Relaxed structures: MnO2

Biaxial strain was applied to MnO2 in the (001) plane. Positive strain is tensile. The atoms and the rest of the lattice relaxed, so that the only stress is the imposed one.

MnO2 (P42/mnm), -2.4% biaxial strain in the (001) plane, spin-polarized, relaxed in PBEsol:
{"group": "P4_2/mnm", "cell": {"a": 4.266, "c": 2.881}, "sites": [["Mn", "2a", 0, 0, 0], ["O", "4f", 0.1953, 0.8047, 0.5]]}

MnO2 (P42/mnm), -1.2% biaxial strain in the (001) plane, spin-polarized, relaxed in PBEsol:
{"group": "P4_2/mnm", "cell": {"a": 4.318, "c": 2.854}, "sites": [["Mn", "2a", 0, 0, 0], ["O", "4f", 0.196, 0.804, 0.5]]}

MnO2 (P42/mnm), +1.2% biaxial strain in the (001) plane, spin-polarized, relaxed in PBEsol:
{"group": "P4_2/mnm", "cell": {"a": 4.423, "c": 2.805}, "sites": [["Mn", "2a", 0, 0, 0], ["O", "4f", 0.1969, 0.8031, 0.5]]}

MnO2 (P42/mnm), +2.4% biaxial strain in the (001) plane, spin-polarized, relaxed in PBEsol:
{"group": "P4_2/mnm", "cell": {"a": 4.476, "c": 2.784}, "sites": [["Mn", "2a", 0, 0, 0], ["O", "4f", 0.1971, 0.803, 0.5]]}

MnO2 (P42/mnm), +2.4% biaxial strain in the (001) plane, other dimensions held, spin-polarized, relaxed in PBEsol:
{"group": "P4_2/mnm", "cell": {"a": 4.476, "c": 2.829}, "sites": [["Mn", "2a", 0, 0, 0], ["O", "4f", 0.1958, 0.8042, 0.5]]}
